Relaxed structures: Pd7ZnSb2As2

Films of Pd7ZnSb2As2 were cut with (001) or (100) faces. Each has the bulk's composition, and bare surfaces. Indices refer to the conventional cell of the ordered crystal (C2/m). On the tetragonal axes of the simpler crystal in which Zn and Pd aren't told apart, (001) is of the type {001} and (100) is of the type {112}. The in-plane lattice was held at the bulk's, and all atoms relaxed.

The (001) surface of Pd7ZnSb2As2 (I4/mmm), 14.9 Å film, relaxed in PBEsol:
12
Lattice="3.8438 0 0 -0.002 3.8438 0 0 0 25.7083" pbc="T T F"
Sb 3.833 0.01 6.467
Pd 1.91 1.932 6.987
As 1.91 1.933 9.387
Pd 1.911 0.011 10.886
Pd 3.832 1.933 10.886
Zn 3.833 0.011 12.854
Pd 1.91 1.933 12.854
Pd 1.911 0.011 14.823
Pd 3.832 1.933 14.823
As 1.91 1.933 16.322
Pd 1.909 1.933 18.721
Sb 3.832 0.012 19.241

The (100) surface of Pd7ZnSb2As2 (I4/mmm), 8.0 Å film, relaxed in PBEsol:
36
Lattice="15.1775 0 0 0 5.4345 0 0 0 20.6233" pbc="T T F"
Pd 13.706 1.322 6.548
Pd 13.706 4.113 6.548
As 2.912 2.717 6.598
Sb 4.703 0 7.089
Pd 0.645 2.717 7.488
Zn 0.593 0 7.668
Pd 5.137 2.717 7.902
As 12.367 2.717 8.008
Pd 2.76 1.348 8.623
Pd 2.76 4.086 8.623
Pd 10.022 2.717 8.826
Pd 6.681 0 9.039
Sb 9.462 0 9.032
Pd 14.06 1.375 9.196
Sb 7.376 2.717 9.152
Pd 14.06 4.059 9.196
As 4.361 0 9.983
Pd 0.969 0 10.312
Zn 0.969 2.717 10.312
As 12.755 0 10.64
Pd 3.056 1.375 11.427
Pd 3.056 4.059 11.427
Sb 9.74 2.717 11.472
Sb 7.654 0 11.592
Pd 10.435 0 11.584
Pd 7.094 2.717 11.798
Pd 14.356 1.348 12
Pd 14.356 4.086 12
As 4.749 2.717 12.615
Pd 11.979 2.717 12.721
Zn 1.346 0 12.955
Pd 1.293 2.717 13.135
Sb 12.413 0 13.535
As 14.204 2.717 14.025
Pd 3.41 1.322 14.075
Pd 3.41 4.113 14.075
